Relaxed structures: TaWMoN3

In TaWMoN3, one Ta atom in 4 was replaced by Na, Nb or Bi. All runs used one cell of 24 atoms, in which the atoms and the lattice relaxed.

TaWMoN3 (P3m1), relaxed in r2SCAN (VASP):
{"group": "P3m1", "cell": {"a": 2.898, "c": 8.596}, "sites": [["Mo", "1a", 0, 0, 0.4986], ["N", "1b", "1/3", "2/3", 0.0036], ["N", "1b", "1/3", "2/3", 0.3282], ["N", "1b", "1/3", "2/3", 0.6679], ["Ta", "1a", 0, 0, 0.8326], ["W", "1a", 0, 0, 0.1692]]}

Na substituting for Ta in TaWMoN3 (P3m1), 1 in 4, relaxed in PBEsol (VASP):
{"group": "P3m1", "cell": {"a": 5.753, "c": 8.553}, "sites": [["Mo", "1c", "2/3", "1/3", 0.4977], ["Mo", "3d", 0.1698, 0.3396, 0.5007], ["N", "1a", 0, 0, 0.3327], ["N", "1a", 0, 0, 0.6702], ["N", "1a", 0, 0, 0.9964], ["N", "3d", 0.0051, 0.5026, 0.9853], ["N", "3d", 0.0057, 0.5029, 0.3466], ["N", "3d", 0.5009, 0.0019, 0.67], ["Na", "1c", "2/3", "1/3", 0.1671], ["Ta", "3d", 0.1675, 0.335, 0.1678], ["W", "1c", "2/3", "1/3", 0.8338], ["W", "3d", 0.1689, 0.3378, 0.8302]]}

Nb substituting for Ta in TaWMoN3 (P3m1), 1 in 4, relaxed in PBEsol (VASP):
{"group": "P3m1", "cell": {"a": 5.76, "c": 8.55}, "sites": [["Mo", "1c", "2/3", "1/3", 0.5003], ["Mo", "3d", 0.1685, 0.337, 0.5013], ["N", "1a", 0, 0, 0.3331], ["N", "1a", 0, 0, 0.6701], ["N", "1a", 0, 0, 0.9968], ["N", "3d", 0.0015, 0.5007, 0.334], ["N", "3d", 0.0018, 0.5009, 0.9959], ["N", "3d", 0.5007, 0.0014, 0.6705], ["Nb", "1c", "2/3", "1/3", 0.1673], ["Ta", "3d", 0.1669, 0.3338, 0.1676], ["W", "1c", "2/3", "1/3", 0.8321], ["W", "3d", 0.1673, 0.3346, 0.8308]]}

Bi substituting for Ta in TaWMoN3 (P3m1), 1 in 4, relaxed in PBEsol (VASP):
{"group": "P3m1", "cell": {"a": 5.8, "c": 8.783}, "sites": [["Bi", "1c", "2/3", "1/3", 0.1706], ["Mo", "1c", "2/3", "1/3", 0.5059], ["Mo", "3d", 0.1652, 0.3304, 0.5055], ["N", "1a", 0, 0, 0.3265], ["N", "1a", 0, 0, 0.6717], ["N", "1a", 0, 0, 0.9946], ["N", "3d", 0.0007, 0.5004, 0.6705], ["N", "3d", 0.0152, 0.5076, 0.9716], ["N", "3d", 0.0192, 0.5096, 0.3613], ["Ta", "3d", 0.1655, 0.331, 0.1672], ["W", "1c", "2/3", "1/3", 0.8263], ["W", "3d", 0.1674, 0.3347, 0.8254]]}
